Relaxed structures: CdSbS2Br

The amount of Se in CdSbS2Br was varied, by putting it in place of one Br atom in cells of 30 and 20 atoms. In each cell the atoms and the lattice relaxed.

Se substituting for Br in CdSbS2Br (C2/m), 16.7% Se, spin-polarized, relaxed in r2SCAN:
30
Lattice="6.5167 -5.8812 0.0086 -6.5167 -5.8812 -0.0086 0.2176 0 -9.8892" pbc="T T T"
Cd 0.231 -7.777 -9.851
Cd 0.231 -3.985 -9.851
Se -1.664 -5.881 -9.485
Br -1.527 -9.802 -9.138
Br -1.527 -1.961 -9.138
S 1.237 -7.792 -7.376
S 1.237 -3.97 -7.376
S -5.21 -5.881 -7.298
Sb 2.805 -5.881 -6.88
Sb -3.495 -7.742 -6.665
Sb -3.495 -4.02 -6.665
S -1.864 -5.881 -5.694
S -1.741 -9.749 -5.46
S -1.741 -2.013 -5.46
Cd 0.109 -7.825 -4.992
Cd 0.109 -3.937 -4.992
Cd -6.324 -5.881 -4.903
S 1.966 -5.881 -4.525
S 1.954 -9.75 -4.448
S 1.954 -2.013 -4.448
Sb 3.795 -7.888 -3.179
Sb 3.795 -3.875 -3.179
S -1.019 -7.832 -2.583
S 5.438 -5.881 -2.627
S -1.019 -3.93 -2.583
Sb -2.606 -5.881 -2.091
Br 1.722 -9.789 -0.773
Br 1.851 -5.881 -0.816
Br 1.722 -1.973 -0.773
Cd 6.452 -5.881 -0.035

Se substituting for Br in CdSbS2Br (C2/m), 16.7% Se, spin-polarized, relaxed in PBEsol:
30
Lattice="6.4002 -5.8355 0.0218 -6.4002 -5.8355 -0.0218 0.1932 0 -9.5331" pbc="T T T"
Cd 0.164 -7.694 -9.494
Cd 0.164 -3.977 -9.494
Se -1.734 -5.835 -9.131
Br -1.58 -9.727 -8.784
Br -1.58 -1.944 -8.784
S 1.267 -7.748 -7.129
S -5.147 -5.835 -7.073
S 1.267 -3.923 -7.129
Sb 2.924 -5.835 -6.642
Sb -3.398 -7.707 -6.51
Sb -3.398 -3.964 -6.51
S -1.746 -9.708 -5.308
S -1.834 -5.835 -5.322
S -1.746 -1.963 -5.308
Cd 0.078 -7.756 -4.842
Cd 0.078 -3.915 -4.842
Cd -6.209 -5.835 -4.715
S 1.915 -9.662 -4.258
S 1.978 -5.835 -4.304
S 1.915 -2.009 -4.258
Sb 3.623 -7.794 -3.002
Sb 3.623 -3.877 -3.002
S -1.001 -7.79 -2.473
S 5.328 -5.835 -2.468
S -1.001 -3.881 -2.473
Sb -2.619 -5.835 -2.203
Br 1.724 -9.696 -0.754
Br 1.858 -5.835 -0.809
Br 1.724 -1.975 -0.754
Cd 6.359 -5.835 0.01

Se substituting for Br in CdSbS2Br (C2/m), 25% Se, spin-polarized, relaxed in r2SCAN:
20
Lattice="-6.4807 1.9673 -0.0028 0.0046 7.8823 0.0063 0.2235 -3.9476 -9.8745" pbc="T T T"
Br -1.557 1.969 -9.134
Se -1.464 -1.963 -8.97
S -5.222 1.959 -7.313
S -5.224 5.925 -7.289
Sb -3.579 0.005 -6.784
Sb -3.559 3.958 -6.76
S -1.745 1.975 -5.448
S -1.755 5.887 -5.421
Cd 0.11 -0.007 -4.959
Cd -6.356 5.907 -4.929
S -4.495 0.01 -4.459
S -4.501 3.929 -4.453
Sb -2.719 1.949 -3.172
Sb -2.668 5.885 -3.1
S -1.043 -0.009 -2.604
S -1.031 3.927 -2.578
Br -4.63 3.903 -0.728
Br -4.742 7.9 -0.695
Cd -0.065 0.037 -0.026
Cd -0.025 3.912 -0.012

Se substituting for Br in CdSbS2Br (C2/m), 25% Se, spin-polarized, relaxed in PBEsol:
20
Lattice="-6.3624 1.9543 -0.0373 0.0027 7.824 0.0101 0.1661 -3.9235 -9.5145" pbc="T T T"
Cd 0.077 -3.868 -9.513
Cd 0.107 -0.064 -9.499
Br -1.655 1.947 -8.796
Se -1.573 -1.961 -8.612
S -5.13 1.951 -7.11
S -5.133 5.868 -7.087
Sb -3.436 -0.008 -6.627
Sb -3.422 3.93 -6.605
S -1.751 1.959 -5.295
S -1.754 5.85 -5.285
Cd -6.261 1.949 -4.816
Cd -6.254 5.86 -4.786
S -4.419 -0.002 -4.289
S -4.415 3.903 -4.276
Sb -2.765 1.945 -3.002
Sb -2.738 5.852 -2.954
S -1.055 -0.008 -2.489
S -1.045 3.898 -2.463
Br -4.506 3.874 -0.724
Br -4.645 7.839 -0.708
